LuBiV2O8 (I-4m2)

This crystal was modelled from BiVO4 (I41/amd) by replacing 50% of the Bi by Lu in an ordered pattern.

Structure relaxed by r2SCAN in the program VASP. Also run on that structure: the hybrid HSE06 (VASP).

Computing times, on virtual CPUs of a shared Intel Xeon server
Method | k-points | One run
r2SCAN (VASP) | 5×5×5 | 4.8 min on 2 CPUs
MVS (VASP) | 5×5×5 | 5.8 min on 1 CPU
HSE06 (VASP) | 3×3×3 | 7 min on 12 CPUs
HSE12 (VASP) | 3×3×3 | 8.5 min on 12 CPUs
HSE06+BSE (VASP) | 5×5×5 | 18 min on 16 CPUs
One run is the wall time to compute the 12-atom cell from scratch, at fixed geometry with those k-points, plus any analysis of its bands, orbitals and charges, which differs between methods. The time of a method with +BSE in its name includes its semilocal bands and screening, but not the run whose gap it borrows.

Spin-orbit coupling is left out of the properties listed below, though the crystal holds Bi. The thermal expansion is from quasi-harmonic theory to first order, for the perfect crystal. Against 74 measured crystals, r2SCAN's mean coefficient was typically 10% off, and one time in ten 30% or more. PBEsol's was no worse, at 9% and 21%. The phonons were computed in supercells, with k-meshes of their own. The learned potential's expansion is only a rough guide: typically 10% off PBEsol's, and at times a third or more.

The crystal is tetragonal (I-4m2). Its primitive cell in POSCAR format:
LuBiV2O8
1.0
-3.5874 3.5874 3.1696
3.5874 -3.5874 3.1696
3.5874 3.5874 -3.1696
O V Lu Bi
8 2 1 1
Direct
0.1439 0.3321 0.8118
0.6074 0.9279 0.6795
0.0721 0.7516 0.6795
0.6679 0.4796 0.8118
0.5204 0.3321 0.1882
0.2484 0.9279 0.3205
0.0721 0.3926 0.3205
0.6679 0.8561 0.1882
0.5 0.5 0
0.25 0.75 0.5
0.75 0.25 0.5
0 0 0

At 0 K, r2SCAN finds no imaginary vibration at the zone centre. Its r2SCAN energy of mixing from BiVO4 and LuVO4 in the I41/amd structure is +10 meV/atom.

Property | r2SCAN | HSE06
Band gap (eV) | 2.92 | 3.90
Formation energy (eV/atom) | −2.705 | n/a
Volume per atom (Å³) | 13.60 | n/a
Mean linear thermal expansion coefficient at 300 K (10⁻⁶/K) | 4.96 | n/a

In r2SCAN the gap is indirect; the valence edge is mainly O p; the conduction edge is mainly V d. The machine-learned potential PET-OMAD-S disagrees on the mean linear thermal expansion coefficient at 300 K, giving 13.61 × 10⁻⁶/K.